V3GaSn (Pnma)

The starting structure is that of Co3Sn2 (Pnma), with Co replaced by V, and the Sn on one of its sites replaced by Ga.

Method
VASP relaxed the atoms and the lattice in PBE, with PBE PAW potentials (V_pv, Ga_d, Sn_d), a 520 eV cutoff, Gaussian smearing of 0.1 eV and 4×5×3 k-points along the computed cell's own vectors. The spins are collinear and spin–orbit coupling is left out, so no moment has an orbital part. An atom's moment is the part within a sphere round it, so the atoms' moments needn't add up to the cell's. In a test, such moments on V to Ni lay typically 0.2 to 0.4 μB from measured ordered moments. In a test, a search of spin orders like the one below ended with antiparallel spins for three in four known antiferromagnets, and with parallel ones for seven in eight ferromagnets.

Computing times, on virtual CPUs of a shared server
Method | k-points | Work | Runs | Total CPU time
PBE (VASP) | 4×5×3 | 1 cell of 20 atoms, relaxed | 15 | 38 h
A total includes any relaxation, mostly from another method's geometry, and further runs for band edges, spin states, other properties or references, whose cells and meshes can differ.

A machine-learned potential finds that the relaxed structure, once disturbed, distorts and gains about 6 meV per atom or more. The PBE formation energy is against the pure elements, each relaxed by the same method, and has no fitted corrections. In a test on known compounds, such values lay typically 0.05 eV per atom from measured enthalpies, and over 0.18 in one case of ten.

Results
Property | Method and value
Net spin moment of the 20-atom cell | PBE gives 0.00 μB
Formation energy | PBE gives 0.061 eV/atom
Volume | PBE gives 16.97 Å³ per atom

In PBE the state given has antiparallel spins that cancel, and no gap or one of under 0.1 eV. Its spins started with sizes of 2.5 μB on V. The crystal was first relaxed from a start with parallel spins, and two other patterns of signs were then tried at that geometry. The lower lay 1 meV per atom of V below the first state, so it was relaxed in its turn and is the one given. The first had no atom with a moment of 0.1 μB or more, with a net moment of 0.02 μB for this cell. So small a difference leaves the true order open. The relaxation kept the symmetry of the atoms and their starting spins. Any distortions of under 0.02 Å were then averaged out.

As the formation energy is positive, the crystal is unstable against its elements in this method.

Structure
The crystal is orthorhombic (Pnma). Its 20-atom cell in extended XYZ format, in Å:
20
Lattice="7.3917 0 0 0 5.4321 0 0 0 8.4518" pbc="T T T"
V 6.783 1.358 1.045
V 3.087 1.358 3.181
V 0.609 4.074 7.407
V 4.305 4.074 5.271
V 1.779 0.12 1.059
V 5.475 2.596 3.167
V 5.613 2.836 7.393
V 1.917 5.312 5.285
V 5.613 5.312 7.393
V 1.917 2.836 5.285
V 1.779 2.596 1.059
V 5.475 0.12 3.167
Ga 4.185 1.358 0.797
Ga 0.49 1.358 3.429
Ga 3.206 4.074 7.655
Ga 6.902 4.074 5.023
Sn 4.382 1.358 5.527
Sn 0.686 1.358 7.151
Sn 3.01 4.074 2.925
Sn 6.706 4.074 1.301

Spin moments in μB, in the same order of atoms:
PBE: 0.00 0.00 0.00 0.00 −0.79 0.80 −0.79 0.80 0.79 −0.80 0.79 −0.80 0.00 0.00 0.00 0.00 0.00 0.00 0.00 0.00